Crystal record: Nb2Sn3Ge (Fdd2)

Nb2Sn3Ge was built from NbSn2 (Fddd) by replacing 25% of the Sn by Pb in an ordered pattern, then replacing Pb by Ge.

The geometry is from r2SCAN (our DFT code, 500 eV cutoff) under symmetry constraints. Single-point runs followed with the hybrid HISS+SOC (our DFT code). Values from the hybrid HSE06 (our DFT code) and PBEsol (our DFT code) follow a separate relaxation.

Computing times, on virtual CPUs of a shared AMD EPYC server
Method | k-points | One run
r2SCAN (our DFT code) | 6×6×6 | 2.6 min on 1 CPU
r2SCAN (VASP) | 6×6×6 | not given
PBEsol (our DFT code) | 6×6×6 | 1.8 min on 1 CPU
r2SCAN+rVV10 (our DFT code) | 6×6×6 | 63 s on 2 CPUs
HISS+SOC (our DFT code) | 6×6×6 | 11 min on 16 CPUs
HSE06 (our DFT code) | 6×6×6 | 1.8 min on 12 CPUs
One run is the wall time to compute the 12-atom cell from scratch, at fixed geometry with those k-points, plus any analysis of its bands, orbitals and charges, which differs between methods.

HSE06 tends to make a metal's bands too wide and its moments too large, so a GGA is often nearer to measurement. HISS+SOC tends to make a metal's bands too wide and its moments too large, so a GGA is often nearer to measurement. HISS is a doubly range-separated hybrid on PBE, with exact exchange only at middle range. The density of states is a broadened average over interpolated bands, and can be 20% or more from the value at the Fermi level itself.

Method | Formation energy (eV/atom) | Volume per atom (Å³) | Density of states within 0.4 eV of E_F (states/eV per atom)
r2SCAN | −0.093 | 21.42 | 0.49
HSE06 | −0.156 | 21.13 | 0.40
PBEsol | −0.189 | 20.86 | 0.52
HISS+SOC | n/a | n/a | 0.39

It has no band gap in r2SCAN, and the states at the Fermi level are mainly Nb d and Sn p. It has none in HISS+SOC or HSE06 either.

At 0 K, the machine-learned potential PET-MAD-S 1.6 finds no imaginary vibration in a supercell of 48 atoms.

The crystal is orthorhombic (Fdd2). Its primitive cell in POSCAR format:
Nb2Sn3Ge
1.0
5.6652 0 0
-2.8326 -4.9212 0
-2.8326 0 -9.2185
Nb Ge Sn
4 2 6
Direct
0.1413 0.4985 0.2457
0.6456 0.9985 0.2543
0.3571 0.4985 0.7543
0.3529 0.9985 0.7457
0.0806 0.1612 0.5
0.3306 0.6612 0
0.6743 0.3486 0
0.4243 0.8486 0.5
0.8135 0.4967 0.6647
0.8988 0.9967 0.8353
0.6832 0.4967 0.3353
0.0979 0.9967 0.1647